Crystal record: BiRh2CrO6 (R3)

The starting structure is that of InSbNi2O6 (R3), with In replaced by Cr, Sb replaced by Bi, and Ni replaced by Rh.

VASP relaxed the atoms and the lattice in PBE+U, with PBE PAW potentials (O, Cr_pv, Rh_pv, Bi), a 520 eV cutoff, Gaussian smearing of 0.05 eV, U = 3.7 eV on Cr d and 5×5×5 k-points along the computed cell's own vectors. r2SCAN was run once at that geometry, with no U, from the same starting spins. Its potential for Cr has the 3p shell in the core. The spins are collinear and spin–orbit coupling is left out, so no moment has an orbital part. An atom's moment is the part within a sphere round it, so the atoms' moments needn't add up to the cell's. In a test, such moments on V to Ni lay typically 0.2 to 0.4 μB from measured ordered moments. In a test, a search of spin orders like the one below ended with antiparallel spins for three in four known antiferromagnets, and with parallel ones for seven in eight ferromagnets.

Computing times, on virtual CPUs of a shared Intel Xeon server
Method | k-points | Work | Runs | Total CPU time
PBE+U (VASP) | 5×5×5 | 1 cell of 10 atoms, relaxed | 6 | 94 min
r2SCAN (VASP) | 5×5×5 | 1 cell of 10 atoms, fixed geometry | 1 | 8.7 min
A total includes any relaxation, mostly from another method's geometry, and further runs for band edges, spin states, other properties or references, whose cells and meshes can differ.

The PBE+U formation energy is against the pure elements, each relaxed by the same method but with no U on Cr. It includes the fitted corrections of Wang et al. (2021) that the Materials Project uses: −0.687 eV for each O and −1.999 eV for each Cr. In a test on known compounds, such values lay typically 0.05 eV per atom from measured enthalpies, and over 0.18 in one case of ten. It doesn't show whether the crystal is stable against other compounds.

The crystal is trigonal (R3). Its 10-atom cell in fractional coordinates:
a, b, c = 5.69, 5.69, 5.69 Å; α, β, γ = 56.57°, 56.57°, 56.57°
O 0.6442 0.854 0.1986
O 0.1986 0.6442 0.854
O 0.854 0.1986 0.6442
O 0.4001 0.1007 0.7312
O 0.7312 0.4001 0.1007
O 0.1007 0.7312 0.4001
Cr 0.8057 0.8057 0.8057
Rh 0.0037 0.0037 0.0037
Rh 0.4971 0.4971 0.4971
Bi 0.2882 0.2882 0.2882

Spin moments in μB, in the same order of atoms:
PBE+U: −0.03 −0.03 −0.03 −0.02 −0.02 −0.02 2.97 0.04 0.02 0.02
r2SCAN: −0.02 −0.02 −0.02 −0.01 −0.01 −0.01 2.87 0.08 0.03 0.02

Property | Method and value
Net spin moment of the 10-atom cell | PBE+U gives 3.00 μB, r2SCAN gives 3.00 μB
Formation energy | PBE+U gives −1.481 eV/atom
Volume | PBE+U gives 11.99 Å³ per atom

In PBE+U the state given has parallel spins, and a gap at the computed k-points. Its spins started with sizes of 4 μB on Cr and 1 μB on Rh. The crystal was first relaxed from a start with parallel spins, and two other patterns of signs were then tried at that geometry. The first state is the one given. The nearest other had antiparallel spins that cancel, and lay 2 meV per atom of Cr above it. So small a difference leaves the true order open. The relaxation kept the symmetry of the atoms and their starting spins. Any distortions of under 0.02 Å were then averaged out.